Relaxed structures: In3Al2Sb5

One point defect at a time was put into In3Al2Sb5: In vacancy (site 1 of 2); Sb vacancy (next to 2 Al and 2 In). The perfect cell has 30 atoms. Its lattice was held, and the atoms relaxed.

A neutral In vacancy (site 1 of 2) in In3Al2Sb5 (I-4m2), 30-atom cell, relaxed in r2SCAN:
{"group": "F222", "cell": {"a": 6.402, "b": 19.205, "c": 32.005}, "sites": [["Al", "8h", 0.25, 0.25, 0.5476], ["Al", "16k", 0.2499, 0.0827, 0.4524], ["In", "8h", 0.25, 0.25, 0.1493], ["In", "8i", 0.25, 0.0923, 0.25], ["In", "16k", 0.2413, 0.0875, 0.8513], ["Sb", "4b", 0, 0, 0.5], ["Sb", "8f", 0, 0.1661, 0], ["Sb", "8g", 0, 0, 0.0948], ["Sb", "8g", 0, 0, 0.3014], ["Sb", "16k", 0.0026, 0.1664, 0.406], ["Sb", "16k", 0.0368, 0.1819, 0.7962]]}

A neutral In vacancy (site 1 of 2) in In3Al2Sb5 (I-4m2), 30-atom cell, relaxed in PBEsol:
{"group": "F222", "cell": {"a": 6.377, "b": 19.131, "c": 31.794}, "sites": [["Al", "8g", 0, 0, 0.2019], ["Al", "16k", 0.0002, 0.1676, 0.2981], ["In", "8f", 0, 0.1563, 0.5], ["In", "8g", 0, 0, 0.4013], ["In", "16k", 0.0108, 0.161, 0.1], ["Sb", "4d", 0.25, 0.25, 0.75], ["Sb", "8h", 0.25, 0.25, 0.1537], ["Sb", "8h", 0.25, 0.25, 0.5507], ["Sb", "8i", 0.25, 0.0842, 0.25], ["Sb", "16k", 0.2013, 0.0637, 0.0432], ["Sb", "16k", 0.2458, 0.0833, 0.6549]]}

A neutral Sb vacancy (next to 2 Al and 2 In) in In3Al2Sb5 (I-4m2), 30-atom cell, spin-polarized, relaxed in r2SCAN:
29
Lattice="4.5266 4.5266 0 9.0532 -4.5266 0 2.2633 2.2633 -16.0026" pbc="T T T"
In 6.654 2.288 -15.974
Sb 6.756 -0.047 -14.367
Sb 11.284 -0.034 -14.35
Sb 6.755 4.593 -14.337
In 9.002 0.022 -12.65
In 13.519 0.01 -12.625
In 9.01 4.499 -12.647
Sb 4.419 2.246 -10.919
Sb 8.93 2.264 -10.898
Sb 13.451 2.29 -10.908
Al 11.181 -2.296 -9.412
Al 6.656 2.258 -9.397
Al 11.177 2.326 -9.397
Sb 11.153 0.01 -7.961
Sb 6.54 0.059 -7.813
Sb 6.568 4.487 -7.83
Al 8.891 -0.024 -6.468
Al 13.31 0.058 -6.314
Al 4.247 0.049 -6.216
Sb 9.225 -2.209 -4.956
Sb 9.107 2.219 -4.952
In 3.125 2.325 -4.457
In 6.943 -2.333 -3.255
In 7.222 2.311 -2.88
Sb 11.438 -0.299 -1.938
Sb 2.322 0.362 -1.915
Sb 6.768 -0.082 -1.544
In 0.034 0.027 -0.158
In 9.227 -0.07 -0.088

A neutral Sb vacancy (next to 2 Al and 2 In) in In3Al2Sb5 (I-4m2), 30-atom cell, spin-polarized, relaxed in PBEsol:
29
Lattice="4.5093 4.5093 0 9.0186 -4.5093 0 2.2546 2.2546 -15.8972" pbc="T T T"
In 6.594 2.286 -15.893
Sb 6.724 -0.043 -14.291
Sb 11.233 -0.035 -14.264
Sb 6.729 4.579 -14.252
In 8.959 0.024 -12.573
In 8.977 4.476 -12.568
In 13.466 0.009 -12.548
Sb 4.407 2.234 -10.851
Sb 8.901 2.252 -10.824
Sb 13.402 2.282 -10.84
Al 11.143 -2.293 -9.344
Al 6.637 2.248 -9.327
Al 11.141 2.317 -9.324
Sb 11.12 0.004 -7.893
Sb 6.539 4.468 -7.76
Sb 6.507 0.055 -7.747
Al 8.857 -0.041 -6.415
Al 13.264 0.044 -6.229
Al 4.231 0.065 -6.148
Sb 9.229 -2.203 -4.877
Sb 9.091 2.206 -4.914
In 3.171 2.319 -4.452
In 6.922 -2.335 -3.219
In 7.178 2.326 -2.873
Sb 11.382 -0.345 -1.95
Sb 2.288 0.418 -1.944
Sb 6.725 -0.073 -1.537
In 9.036 -4.48 -0.173
In 9.183 -0.07 -0.102
